Relaxed structures: CdZnSe2

Films of CdZnSe2 with (11-20) faces were cut to different thicknesses. Each has the bulk's composition, and bare surfaces. The in-plane lattice was held at the bulk's, and all atoms relaxed.

The (11-20) surface of CdZnSe2 (P3m1), 8.2 Å film, relaxed in r2SCAN:
16
Lattice="6.8845 0 0 0 7.1932 0 0 0 19.1858" pbc="T T F"
Se 1.052 3.492 6.137
Se 4.214 6.062 6.49
Cd 6.703 5.598 6.947
Zn 3.192 3.979 7.05
Cd 0.076 2.436 8.326
Zn 3.525 -0.001 8.522
Se 4.275 2.417 8.573
Se 1.036 7.187 8.625
Se 1.036 3.59 10.561
Se 4.275 6.014 10.612
Zn 3.525 3.596 10.664
Cd 0.076 6.033 10.859
Zn 3.192 0.382 12.135
Cd 6.703 2.002 12.239
Se 4.214 2.465 12.696
Se 1.052 7.089 13.049

The (11-20) surface of CdZnSe2 (P3m1), 8.2 Å film, relaxed in PBEsol:
16
Lattice="6.8308 0 0 0 7.1423 0 0 0 19.1858" pbc="T T F"
Se 1.036 3.466 6.152
Se 4.184 6.023 6.5
Cd 6.648 5.55 6.992
Zn 3.164 3.952 7.076
Cd 0.075 2.431 8.338
Zn 3.503 7.134 8.533
Se 1.028 0.004 8.636
Se 4.246 2.392 8.582
Se 1.028 3.575 10.55
Se 4.246 5.963 10.604
Zn 3.503 3.562 10.652
Cd 0.075 6.002 10.848
Zn 3.164 0.381 12.11
Cd 6.648 1.978 12.194
Se 4.184 2.452 12.686
Se 1.036 7.037 13.034

The (11-20) surface of CdZnSe2 (P3m1), 10.3 Å film, relaxed in r2SCAN:
20
Lattice="6.8845 0 0 0 7.1932 0 0 0 21.2477" pbc="T T F"
Se 1.041 3.446 6.163
Se 4.188 6.058 6.496
Cd 6.681 5.575 6.85
Zn 3.176 3.974 7.06
Cd 0.062 2.458 8.4
Se 1.035 0.009 8.476
Zn 3.515 7.187 8.548
Se 4.262 2.412 8.592
Se 1.019 3.587 10.624
Zn 3.496 3.622 10.624
Se 4.256 6.021 10.624
Cd 0.045 6.053 10.624
Se 4.262 2.412 12.655
Zn 3.515 7.187 12.7
Se 1.035 0.009 12.772
Cd 0.062 2.458 12.848
Zn 3.176 3.974 14.188
Cd 6.681 5.575 14.397
Se 4.188 6.058 14.752
Se 1.041 3.446 15.084

The (11-20) surface of CdZnSe2 (P3m1), 10.3 Å film, relaxed in PBEsol:
20
Lattice="6.8308 0 0 0 7.1423 0 0 0 21.2477" pbc="T T F"
Se 1.024 3.417 6.188
Se 4.155 6.02 6.514
Cd 6.624 5.525 6.906
Zn 3.147 3.948 7.095
Cd 0.059 2.452 8.419
Se 1.028 0.019 8.492
Se 4.232 2.388 8.609
Zn 3.493 7.13 8.565
Se 1.012 3.564 10.624
Zn 3.476 3.597 10.624
Cd 0.052 6.013 10.624
Se 4.232 5.975 10.624
Se 4.232 2.388 12.638
Zn 3.493 7.13 12.683
Se 1.028 0.019 12.755
Cd 0.059 2.452 12.829
Zn 3.147 3.948 14.153
Cd 6.624 5.525 14.342
Se 4.155 6.02 14.734
Se 1.024 3.417 15.06

The (11-20) surface of CdZnSe2 (P3m1), 12.4 Å film, relaxed in r2SCAN:
24
Lattice="6.8845 0 0 0 7.1932 0 0 0 23.3096" pbc="T T F"
Se 1.045 3.459 6.105
Se 4.19 6.045 6.524
Cd 6.689 5.567 6.876
Zn 3.164 3.958 7.061
Cd 0.037 2.429 8.301
Se 1.022 0.001 8.516
Se 4.252 2.406 8.603
Zn 3.502 7.187 8.56
Se 1.018 3.611 10.495
Zn 3.481 3.623 10.65
Se 4.243 6.015 10.644
Cd 0.024 6.051 10.687
Cd 0.024 2.455 12.623
Zn 3.481 0.027 12.66
Se 4.243 2.419 12.666
Se 1.018 0.014 12.815
Zn 3.502 3.59 14.749
Se 4.252 6.003 14.707
Se 1.022 3.598 14.794
Cd 0.037 6.026 15.008
Zn 3.164 0.361 16.248
Cd 6.689 1.971 16.434
Se 4.19 2.448 16.786
Se 1.045 7.056 17.205

The (11-20) surface of CdZnSe2 (P3m1), 12.4 Å film, relaxed in PBEsol:
24
Lattice="6.8308 0 0 0 7.1423 0 0 0 23.3096" pbc="T T F"
Se 1.027 3.432 6.134
Se 4.156 6.006 6.548
Cd 6.632 5.517 6.938
Zn 3.134 3.931 7.103
Cd 0.034 2.422 8.326
Se 1.013 0.01 8.541
Se 4.222 2.382 8.627
Zn 3.48 7.13 8.585
Se 1.01 3.586 10.502
Zn 3.46 3.599 10.654
Cd 0.028 6.01 10.693
Se 4.216 5.971 10.651
Cd 0.028 2.439 12.617
Zn 3.46 0.027 12.655
Se 4.216 2.4 12.658
Se 1.01 0.015 12.808
Zn 3.48 3.558 14.725
Se 4.222 5.953 14.683
Se 1.013 3.581 14.768
Cd 0.034 5.993 14.984
Zn 3.134 0.36 16.207
Cd 6.632 1.946 16.372
Se 4.156 2.435 16.761
Se 1.027 7.003 17.175
